Relaxed structures: Cd3Zn4Se7

Biaxial strain was applied to Cd3Zn4Se7 in the (0001) plane. Positive strain is tensile. Indices refer to the conventional cell of the ordered crystal (R3m). On the cubic axes of the simpler crystal in which Zn and Cd aren't told apart, (0001) is of the type {111}. The atoms and the rest of the lattice relaxed, so that the only stress is the imposed one.

Cd3Zn4Se7 (R3m), relaxed in HSE06:
{"group": "R3m", "cell": {"a": 4.156, "c": 71.856}, "sites": [["Cd", "3a", 0, 0, 0.0692], ["Cd", "3a", 0, 0, 0.7871], ["Cd", "3a", 0, 0, 0.9281], ["Se", "3a", 0, 0, 0.0323], ["Se", "3a", 0, 0, 0.1795], ["Se", "3a", 0, 0, 0.3206], ["Se", "3a", 0, 0, 0.4681], ["Se", "3a", 0, 0, 0.6091], ["Se", "3a", 0, 0, 0.7503], ["Se", "3a", 0, 0, 0.8912], ["Zn", "3a", 0, 0, 0.2139], ["Zn", "3a", 0, 0, 0.3549], ["Zn", "3a", 0, 0, 0.5023], ["Zn", "3a", 0, 0, 0.6434]]}

Cd3Zn4Se7 (R3m), relaxed in r2SCAN+D4:
{"group": "R3m", "cell": {"a": 4.115, "c": 71.474}, "sites": [["Cd", "3a", 0, 0, 0.0688], ["Cd", "3a", 0, 0, 0.7871], ["Cd", "3a", 0, 0, 0.9279], ["Se", "3a", 0, 0, 0.032], ["Se", "3a", 0, 0, 0.1797], ["Se", "3a", 0, 0, 0.3206], ["Se", "3a", 0, 0, 0.4685], ["Se", "3a", 0, 0, 0.6094], ["Se", "3a", 0, 0, 0.7504], ["Se", "3a", 0, 0, 0.8911], ["Zn", "3a", 0, 0, 0.2139], ["Zn", "3a", 0, 0, 0.3548], ["Zn", "3a", 0, 0, 0.5025], ["Zn", "3a", 0, 0, 0.6434]]}

Cd3Zn4Se7 (R3m), -2% biaxial strain in the (0001) plane, relaxed in HSE06:
{"group": "R3m", "cell": {"a": 4.073, "c": 72.866}, "sites": [["Cd", "3a", 0, 0, 0.0723], ["Cd", "3a", 0, 0, 0.2133], ["Cd", "3a", 0, 0, 0.9313], ["Se", "3a", 0, 0, 0.1085], ["Se", "3a", 0, 0, 0.2494], ["Se", "3a", 0, 0, 0.3905], ["Se", "3a", 0, 0, 0.5315], ["Se", "3a", 0, 0, 0.6791], ["Se", "3a", 0, 0, 0.8202], ["Se", "3a", 0, 0, 0.9675], ["Zn", "3a", 0, 0, 0.3568], ["Zn", "3a", 0, 0, 0.4978], ["Zn", "3a", 0, 0, 0.6453], ["Zn", "3a", 0, 0, 0.7863]]}

Cd3Zn4Se7 (R3m), -2% biaxial strain in the (0001) plane, relaxed in PBEsol:
{"group": "R3m", "cell": {"a": 4.024, "c": 72.223}, "sites": [["Cd", "3a", 0, 0, 0.0685], ["Cd", "3a", 0, 0, 0.7867], ["Cd", "3a", 0, 0, 0.9275], ["Se", "3a", 0, 0, 0.0323], ["Se", "3a", 0, 0, 0.1799], ["Se", "3a", 0, 0, 0.3209], ["Se", "3a", 0, 0, 0.4687], ["Se", "3a", 0, 0, 0.6096], ["Se", "3a", 0, 0, 0.7507], ["Se", "3a", 0, 0, 0.8914], ["Zn", "3a", 0, 0, 0.2137], ["Zn", "3a", 0, 0, 0.3546], ["Zn", "3a", 0, 0, 0.5023], ["Zn", "3a", 0, 0, 0.6432]]}

Cd3Zn4Se7 (R3m), -2% biaxial strain in the (0001) plane, relaxed in r2SCAN:
{"group": "R3m", "cell": {"a": 4.05, "c": 72.74}, "sites": [["Cd", "3a", 0, 0, 0.0724], ["Cd", "3a", 0, 0, 0.2133], ["Cd", "3a", 0, 0, 0.9316], ["Se", "3a", 0, 0, 0.1086], ["Se", "3a", 0, 0, 0.2493], ["Se", "3a", 0, 0, 0.3903], ["Se", "3a", 0, 0, 0.5312], ["Se", "3a", 0, 0, 0.6792], ["Se", "3a", 0, 0, 0.82], ["Se", "3a", 0, 0, 0.9678], ["Zn", "3a", 0, 0, 0.3568], ["Zn", "3a", 0, 0, 0.4977], ["Zn", "3a", 0, 0, 0.6455], ["Zn", "3a", 0, 0, 0.7864]]}

Cd3Zn4Se7 (R3m), -2% biaxial strain in the (0001) plane, relaxed in r2SCAN+D4:
{"group": "R3m", "cell": {"a": 4.033, "c": 72.524}, "sites": [["Cd", "3a", 0, 0, 0.0684], ["Cd", "3a", 0, 0, 0.7867], ["Cd", "3a", 0, 0, 0.9275], ["Se", "3a", 0, 0, 0.0322], ["Se", "3a", 0, 0, 0.18], ["Se", "3a", 0, 0, 0.3208], ["Se", "3a", 0, 0, 0.4689], ["Se", "3a", 0, 0, 0.6097], ["Se", "3a", 0, 0, 0.7507], ["Se", "3a", 0, 0, 0.8914], ["Zn", "3a", 0, 0, 0.2136], ["Zn", "3a", 0, 0, 0.3545], ["Zn", "3a", 0, 0, 0.5024], ["Zn", "3a", 0, 0, 0.6432]]}

Cd3Zn4Se7 (R3m), -1% biaxial strain in the (0001) plane, relaxed in HSE06:
{"group": "R3m", "cell": {"a": 4.114, "c": 72.357}, "sites": [["Cd", "3a", 0, 0, 0.0721], ["Cd", "3a", 0, 0, 0.2131], ["Cd", "3a", 0, 0, 0.9311], ["Se", "3a", 0, 0, 0.1087], ["Se", "3a", 0, 0, 0.2495], ["Se", "3a", 0, 0, 0.3907], ["Se", "3a", 0, 0, 0.5317], ["Se", "3a", 0, 0, 0.6793], ["Se", "3a", 0, 0, 0.8203], ["Se", "3a", 0, 0, 0.9676], ["Zn", "3a", 0, 0, 0.3567], ["Zn", "3a", 0, 0, 0.4977], ["Zn", "3a", 0, 0, 0.6452], ["Zn", "3a", 0, 0, 0.7862]]}

Cd3Zn4Se7 (R3m), -1% biaxial strain in the (0001) plane, relaxed in PBEsol:
{"group": "R3m", "cell": {"a": 4.065, "c": 71.68}, "sites": [["Cd", "3a", 0, 0, 0.0687], ["Cd", "3a", 0, 0, 0.7868], ["Cd", "3a", 0, 0, 0.9278], ["Se", "3a", 0, 0, 0.0322], ["Se", "3a", 0, 0, 0.1798], ["Se", "3a", 0, 0, 0.3207], ["Se", "3a", 0, 0, 0.4685], ["Se", "3a", 0, 0, 0.6095], ["Se", "3a", 0, 0, 0.7505], ["Se", "3a", 0, 0, 0.8913], ["Zn", "3a", 0, 0, 0.2138], ["Zn", "3a", 0, 0, 0.3547], ["Zn", "3a", 0, 0, 0.5024], ["Zn", "3a", 0, 0, 0.6433]]}

Cd3Zn4Se7 (R3m), -1% biaxial strain in the (0001) plane, relaxed in r2SCAN:
{"group": "R3m", "cell": {"a": 4.091, "c": 72.221}, "sites": [["Cd", "3a", 0, 0, 0.0722], ["Cd", "3a", 0, 0, 0.2131], ["Cd", "3a", 0, 0, 0.9313], ["Se", "3a", 0, 0, 0.1088], ["Se", "3a", 0, 0, 0.2495], ["Se", "3a", 0, 0, 0.3905], ["Se", "3a", 0, 0, 0.5314], ["Se", "3a", 0, 0, 0.6793], ["Se", "3a", 0, 0, 0.8202], ["Se", "3a", 0, 0, 0.9679], ["Zn", "3a", 0, 0, 0.3567], ["Zn", "3a", 0, 0, 0.4976], ["Zn", "3a", 0, 0, 0.6454], ["Zn", "3a", 0, 0, 0.7863]]}

Cd3Zn4Se7 (R3m), -1% biaxial strain in the (0001) plane, relaxed in r2SCAN+D4:
{"group": "R3m", "cell": {"a": 4.074, "c": 71.995}, "sites": [["Cd", "3a", 0, 0, 0.0723], ["Cd", "3a", 0, 0, 0.2131], ["Cd", "3a", 0, 0, 0.9314], ["Se", "3a", 0, 0, 0.1088], ["Se", "3a", 0, 0, 0.2494], ["Se", "3a", 0, 0, 0.3904], ["Se", "3a", 0, 0, 0.5313], ["Se", "3a", 0, 0, 0.6793], ["Se", "3a", 0, 0, 0.8202], ["Se", "3a", 0, 0, 0.9679], ["Zn", "3a", 0, 0, 0.3567], ["Zn", "3a", 0, 0, 0.4975], ["Zn", "3a", 0, 0, 0.6454], ["Zn", "3a", 0, 0, 0.7863]]}

Cd3Zn4Se7 (R3m), +1% biaxial strain in the (0001) plane, relaxed in HSE06:
{"group": "R3m", "cell": {"a": 4.197, "c": 71.361}, "sites": [["Cd", "3a", 0, 0, 0.0694], ["Cd", "3a", 0, 0, 0.7872], ["Cd", "3a", 0, 0, 0.9283], ["Se", "3a", 0, 0, 0.0322], ["Se", "3a", 0, 0, 0.1794], ["Se", "3a", 0, 0, 0.3205], ["Se", "3a", 0, 0, 0.4679], ["Se", "3a", 0, 0, 0.609], ["Se", "3a", 0, 0, 0.7502], ["Se", "3a", 0, 0, 0.8911], ["Zn", "3a", 0, 0, 0.214], ["Zn", "3a", 0, 0, 0.3551], ["Zn", "3a", 0, 0, 0.5024], ["Zn", "3a", 0, 0, 0.6435]]}

Cd3Zn4Se7 (R3m), +1% biaxial strain in the (0001) plane, relaxed in PBEsol:
{"group": "R3m", "cell": {"a": 4.147, "c": 70.63}, "sites": [["Cd", "3a", 0, 0, 0.0718], ["Cd", "3a", 0, 0, 0.2128], ["Cd", "3a", 0, 0, 0.9308], ["Se", "3a", 0, 0, 0.109], ["Se", "3a", 0, 0, 0.2498], ["Se", "3a", 0, 0, 0.3909], ["Se", "3a", 0, 0, 0.5319], ["Se", "3a", 0, 0, 0.6796], ["Se", "3a", 0, 0, 0.8206], ["Se", "3a", 0, 0, 0.968], ["Zn", "3a", 0, 0, 0.3564], ["Zn", "3a", 0, 0, 0.4975], ["Zn", "3a", 0, 0, 0.645], ["Zn", "3a", 0, 0, 0.786]]}

Cd3Zn4Se7 (R3m), +1% biaxial strain in the (0001) plane, relaxed in r2SCAN:
{"group": "R3m", "cell": {"a": 4.174, "c": 71.199}, "sites": [["Cd", "3a", 0, 0, 0.0718], ["Cd", "3a", 0, 0, 0.2127], ["Cd", "3a", 0, 0, 0.9309], ["Se", "3a", 0, 0, 0.109], ["Se", "3a", 0, 0, 0.2498], ["Se", "3a", 0, 0, 0.3908], ["Se", "3a", 0, 0, 0.5318], ["Se", "3a", 0, 0, 0.6796], ["Se", "3a", 0, 0, 0.8205], ["Se", "3a", 0, 0, 0.968], ["Zn", "3a", 0, 0, 0.3565], ["Zn", "3a", 0, 0, 0.4974], ["Zn", "3a", 0, 0, 0.6451], ["Zn", "3a", 0, 0, 0.786]]}

Cd3Zn4Se7 (R3m), +1% biaxial strain in the (0001) plane, relaxed in r2SCAN+D4:
{"group": "R3m", "cell": {"a": 4.157, "c": 70.954}, "sites": [["Cd", "3a", 0, 0, 0.0719], ["Cd", "3a", 0, 0, 0.2128], ["Cd", "3a", 0, 0, 0.9309], ["Se", "3a", 0, 0, 0.109], ["Se", "3a", 0, 0, 0.2497], ["Se", "3a", 0, 0, 0.3908], ["Se", "3a", 0, 0, 0.5318], ["Se", "3a", 0, 0, 0.6796], ["Se", "3a", 0, 0, 0.8205], ["Se", "3a", 0, 0, 0.9681], ["Zn", "3a", 0, 0, 0.3565], ["Zn", "3a", 0, 0, 0.4974], ["Zn", "3a", 0, 0, 0.6451], ["Zn", "3a", 0, 0, 0.786]]}

Cd3Zn4Se7 (R3m), +2% biaxial strain in the (0001) plane, relaxed in HSE06:
{"group": "R3m", "cell": {"a": 4.239, "c": 70.878}, "sites": [["Cd", "3a", 0, 0, 0.0715], ["Cd", "3a", 0, 0, 0.2126], ["Cd", "3a", 0, 0, 0.9304], ["Se", "3a", 0, 0, 0.109], ["Se", "3a", 0, 0, 0.2499], ["Se", "3a", 0, 0, 0.3912], ["Se", "3a", 0, 0, 0.5323], ["Se", "3a", 0, 0, 0.6796], ["Se", "3a", 0, 0, 0.8208], ["Se", "3a", 0, 0, 0.9679], ["Zn", "3a", 0, 0, 0.3564], ["Zn", "3a", 0, 0, 0.4976], ["Zn", "3a", 0, 0, 0.6448], ["Zn", "3a", 0, 0, 0.7859]]}

Cd3Zn4Se7 (R3m), +2% biaxial strain in the (0001) plane, relaxed in PBEsol:
{"group": "R3m", "cell": {"a": 4.188, "c": 70.118}, "sites": [["Cd", "3a", 0, 0, 0.0716], ["Cd", "3a", 0, 0, 0.2126], ["Cd", "3a", 0, 0, 0.9306], ["Se", "3a", 0, 0, 0.1091], ["Se", "3a", 0, 0, 0.2499], ["Se", "3a", 0, 0, 0.3911], ["Se", "3a", 0, 0, 0.5321], ["Se", "3a", 0, 0, 0.6797], ["Se", "3a", 0, 0, 0.8207], ["Se", "3a", 0, 0, 0.9681], ["Zn", "3a", 0, 0, 0.3564], ["Zn", "3a", 0, 0, 0.4974], ["Zn", "3a", 0, 0, 0.6448], ["Zn", "3a", 0, 0, 0.7859]]}

Cd3Zn4Se7 (R3m), +2% biaxial strain in the (0001) plane, relaxed in r2SCAN:
{"group": "R3m", "cell": {"a": 4.215, "c": 70.699}, "sites": [["Cd", "3a", 0, 0, 0.0694], ["Cd", "3a", 0, 0, 0.7874], ["Cd", "3a", 0, 0, 0.9284], ["Se", "3a", 0, 0, 0.0319], ["Se", "3a", 0, 0, 0.1793], ["Se", "3a", 0, 0, 0.3203], ["Se", "3a", 0, 0, 0.468], ["Se", "3a", 0, 0, 0.609], ["Se", "3a", 0, 0, 0.7501], ["Se", "3a", 0, 0, 0.8909], ["Zn", "3a", 0, 0, 0.2141], ["Zn", "3a", 0, 0, 0.355], ["Zn", "3a", 0, 0, 0.5026], ["Zn", "3a", 0, 0, 0.6436]]}

Cd3Zn4Se7 (R3m), +2% biaxial strain in the (0001) plane, relaxed in r2SCAN+D4:
{"group": "R3m", "cell": {"a": 4.198, "c": 70.443}, "sites": [["Cd", "3a", 0, 0, 0.0693], ["Cd", "3a", 0, 0, 0.7874], ["Cd", "3a", 0, 0, 0.9283], ["Se", "3a", 0, 0, 0.0318], ["Se", "3a", 0, 0, 0.1793], ["Se", "3a", 0, 0, 0.3203], ["Se", "3a", 0, 0, 0.468], ["Se", "3a", 0, 0, 0.609], ["Se", "3a", 0, 0, 0.7501], ["Se", "3a", 0, 0, 0.8909], ["Zn", "3a", 0, 0, 0.2141], ["Zn", "3a", 0, 0, 0.355], ["Zn", "3a", 0, 0, 0.5027], ["Zn", "3a", 0, 0, 0.6436]]}

Cd3Zn4Se7 (R3m), +2% biaxial strain in the (0001) plane, other dimensions held, relaxed in HSE06:
{"group": "R3m", "cell": {"a": 4.239, "c": 71.856}, "sites": [["Cd", "3a", 0, 0, 0.0716], ["Cd", "3a", 0, 0, 0.2127], ["Cd", "3a", 0, 0, 0.9305], ["Se", "3a", 0, 0, 0.1088], ["Se", "3a", 0, 0, 0.2498], ["Se", "3a", 0, 0, 0.3911], ["Se", "3a", 0, 0, 0.5322], ["Se", "3a", 0, 0, 0.6795], ["Se", "3a", 0, 0, 0.8207], ["Se", "3a", 0, 0, 0.9677], ["Zn", "3a", 0, 0, 0.3566], ["Zn", "3a", 0, 0, 0.4977], ["Zn", "3a", 0, 0, 0.6449], ["Zn", "3a", 0, 0, 0.7861]]}

Cd3Zn4Se7 (R3m), +2% biaxial strain in the (0001) plane, other dimensions held, relaxed in PBEsol:
{"group": "R3m", "cell": {"a": 4.188, "c": 71.151}, "sites": [["Cd", "3a", 0, 0, 0.0717], ["Cd", "3a", 0, 0, 0.2127], ["Cd", "3a", 0, 0, 0.9307], ["Se", "3a", 0, 0, 0.1089], ["Se", "3a", 0, 0, 0.2498], ["Se", "3a", 0, 0, 0.391], ["Se", "3a", 0, 0, 0.532], ["Se", "3a", 0, 0, 0.6796], ["Se", "3a", 0, 0, 0.8206], ["Se", "3a", 0, 0, 0.9679], ["Zn", "3a", 0, 0, 0.3565], ["Zn", "3a", 0, 0, 0.4976], ["Zn", "3a", 0, 0, 0.645], ["Zn", "3a", 0, 0, 0.786]]}

Cd3Zn4Se7 (R3m), +2% biaxial strain in the (0001) plane, other dimensions held, relaxed in r2SCAN:
{"group": "R3m", "cell": {"a": 4.215, "c": 71.71}, "sites": [["Cd", "3a", 0, 0, 0.0693], ["Cd", "3a", 0, 0, 0.7873], ["Cd", "3a", 0, 0, 0.9283], ["Se", "3a", 0, 0, 0.032], ["Se", "3a", 0, 0, 0.1795], ["Se", "3a", 0, 0, 0.3204], ["Se", "3a", 0, 0, 0.4681], ["Se", "3a", 0, 0, 0.6091], ["Se", "3a", 0, 0, 0.7502], ["Se", "3a", 0, 0, 0.8911], ["Zn", "3a", 0, 0, 0.2139], ["Zn", "3a", 0, 0, 0.3549], ["Zn", "3a", 0, 0, 0.5025], ["Zn", "3a", 0, 0, 0.6434]]}

Cd3Zn4Se7 (R3m), +2% biaxial strain in the (0001) plane, other dimensions held, relaxed in r2SCAN+D4:
{"group": "R3m", "cell": {"a": 4.198, "c": 71.475}, "sites": [["Cd", "3a", 0, 0, 0.0692], ["Cd", "3a", 0, 0, 0.7873], ["Cd", "3a", 0, 0, 0.9282], ["Se", "3a", 0, 0, 0.032], ["Se", "3a", 0, 0, 0.1795], ["Se", "3a", 0, 0, 0.3204], ["Se", "3a", 0, 0, 0.4681], ["Se", "3a", 0, 0, 0.6091], ["Se", "3a", 0, 0, 0.7502], ["Se", "3a", 0, 0, 0.891], ["Zn", "3a", 0, 0, 0.2139], ["Zn", "3a", 0, 0, 0.3549], ["Zn", "3a", 0, 0, 0.5025], ["Zn", "3a", 0, 0, 0.6435]]}
